Cubic Cu2AuAl from first principles

Cu2AuAl was built from Cu2NiSn (F-43m; itself made from Cu3Sn by substitution) by replacing Ni by Au, then replacing Sn by Al.

The geometry is from PBEsol (VASP, 500 eV cutoff) under symmetry constraints. Values from the machine-learned potential PET-MAD-S 1.6 and PBE (Quantum ESPRESSO) follow a separate relaxation.

Computing times, on virtual CPUs of a shared server
Method | k-points | One run
PBEsol (VASP) | 9×9×9 | not given
PBE (Quantum ESPRESSO) | 9×9×9 | 93 s on 2 CPUs
SCAN (GPAW) | 9×9×9 | not given
PET-MAD-S 1.6 | n/a | under 1 s on 1 CPU
One run is the wall time to compute the 4-atom cell from scratch, at fixed geometry with those k-points, plus any analysis of its bands, orbitals and charges, which differs between methods.

A machine-learned potential finds that this structure, once disturbed, distorts and gains at least 32 meV per atom. The density of states is a broadened average over interpolated bands, and can be 20% or more from the value at the Fermi level itself. The Fermi velocity is from interpolated bands, which at times puts it 10 to 20% too low.

The crystal is cubic, F-43m (No. 216), with a = 6.010 Å. Its sites are Au 4d (1/4, 1/4, 3/4); Cu 4b (0, 0, 1/2), 4c (1/4, 1/4, 1/4); Al 4a (0, 0, 0).

Property | PBEsol | PET-MAD-S 1.6 | PBE
Formation energy (eV/atom) | −0.234 | −0.211 | n/a
Volume per atom (Å³) | 13.57 | 13.69 | 14.16
Density of states at E_F (states/eV per atom) | 0.26 | n/a | 0.27
Highest phonon at Γ (cm⁻¹) | 261 | 253 | n/a
Mean Fermi velocity (10⁵ m/s) | 12.2 | n/a | 12.1

It has no band gap in PBEsol.

At 0 K, PBEsol finds no imaginary vibration at the zone centre, though PET-MAD-S 1.6 finds almost no stiffness against one strain.